Relaxed structures: HfZr2SiO8

In HfZr2SiO8, every Hf atom was replaced by Ti, Ge or Nb. Each began in the structure of HfZr2SiO8, and the atoms and the lattice relaxed within its symmetry.

TiZr2SiO8 (I-4), held on the lattice of HfZr2SiO8, relaxed in PBEsol (VASP):
{"group": "I-4", "cell": {"a": 4.94, "c": 10.374}, "sites": [["O", "8g", 0.1707, 0.7874, 0.667], ["O", "8g", 0.1716, 0.2385, 0.081], ["Si", "2a", 0, 0, 0], ["Ti", "2d", 0, 0.5, 0.75], ["Zr", "2b", 0, 0, 0.5], ["Zr", "2c", 0, 0.5, 0.25]]}
